Relaxed structures: Pd8Ga

In Pd8Ga, every Pd atom was replaced by Ni, Cu or Pt. Each began in the structure of Pd8Ga, and the atoms and the lattice relaxed within its symmetry.

Pd8Ga (I4/mmm), relaxed in r2SCAN+rVV10:
{"group": "I4/mmm", "cell": {"a": 8.241, "c": 3.859}, "sites": [["Ga", "2a", 0, 0, 0], ["Pd", "8h", 0.164, 0.164, 0.5], ["Pd", "8i", 0, 0.3308, 0]]}

Ni8Ga (I4/mmm), spin-polarized, relaxed in HSE06 (doubtful):
{"group": "I4/mmm", "cell": {"a": 7.626, "c": 3.514}, "sites": [["Ga", "2a", 0, 0, 0], ["Ni", "8h", 0.1679, 0.1679, 0.5], ["Ni", "8i", 0, 0.3382, 0]]}

Pt8Ga (I4/mmm), relaxed in r2SCAN+rVV10:
{"group": "I4/mmm", "cell": {"a": 8.281, "c": 3.924}, "sites": [["Ga", "2a", 0, 0, 0], ["Pt", "8h", 0.1634, 0.1634, 0.5], ["Pt", "8i", 0, 0.3298, 0]]}

Cu8Ga (I4/mmm), held on the lattice of Pd8Ga, relaxed in r2SCAN:
{"group": "I4/mmm", "cell": {"a": 8.28, "c": 3.875}, "sites": [["Cu", "8h", 0.1699, 0.1699, 0.5], ["Cu", "8i", 0, 0.3371, 0], ["Ga", "2a", 0, 0, 0]]}

Cu8Ga (I4/mmm), held on the lattice of Pd8Ga, relaxed in PBEsol:
{"group": "I4/mmm", "cell": {"a": 8.207, "c": 3.856}, "sites": [["Cu", "8h", 0.17, 0.17, 0.5], ["Cu", "8i", 0, 0.337, 0], ["Ga", "2a", 0, 0, 0]]}

Cu8Ga (I4/mmm), held on the lattice of Pd8Ga, relaxed in r2SCAN+rVV10:
{"group": "I4/mmm", "cell": {"a": 8.241, "c": 3.859}, "sites": [["Cu", "8h", 0.1697, 0.1697, 0.5], ["Cu", "8i", 0, 0.337, 0], ["Ga", "2a", 0, 0, 0]]}

Cu8Ga (I4/mmm), held on the lattice of Pd8Ga, relaxed in HSE06:
{"group": "I4/mmm", "cell": {"a": 8.38, "c": 3.789}, "sites": [["Cu", "8h", 0.1684, 0.1684, 0.5], ["Cu", "8i", 0, 0.3361, 0], ["Ga", "2a", 0, 0, 0]]}
